Monoclinic ScInGa2O6 from first principles

The starting structure is that of Ga2O3 (C2/m), with 1/4 of the Ga replaced by In and 1/4 of the Ga replaced by Sc in one ordered arrangement.

PBEsol: plane-wave DFT (VASP), gave the structure
MACE-MPA-0: machine-learned potential, relaxed for itself

Computing times, on virtual CPUs of a shared server
Method | k-points | One run
PBEsol (VASP) | 8×5×8 | 4.2 min on 2 CPUs
MACE-MPA-0 | n/a | under 1 s on 1 CPU
One run is the wall time to compute the 10-atom cell from scratch, at fixed geometry with those k-points, plus any analysis of its bands, orbitals and charges, which differs between methods.

The crystal is monoclinic, Cm (No. 8), with a = 12.784 Å, b = 3.218 Å, c = 6.051 Å, β = 104.2°. Its sites are O 2a (0.5141, 0, 0.748), 2a (0.5040, 0, 0.257), 2a (0.8164, 0, 0.426), 2a (0.1640, 0, 0.555), 2a (0.1597, 0, 0.109), 2a (0.8346, 0, 0.903); Sc 2a (0.9165, 0, 0.216); Ga 2a (0.6571, 0, 0.307), 2a (0.0943, 0, 0.797); In 2a (0.3393, 0, 0.683). Sc has 4 O at 1.93 to 2.01 Å; In has 6 O at 2.10 to 2.21 Å.

At 0 K, MACE-MPA-0 finds no imaginary vibration in a supercell of 20 atoms.

Property | PBEsol | MACE-MPA-0
Band gap (eV) | 2.26 | n/a
Formation energy (eV/atom) | −2.201 | −2.270
Volume per atom (Å³) | 12.06 | 12.52
Bulk modulus (GPa) | n/a | 119
Harmonic-mean electron mass (m_e) | 0.299 | n/a

In PBEsol the gap is indirect; the valence edge is mainly O p; the conduction edge is mainly Ga s and O s.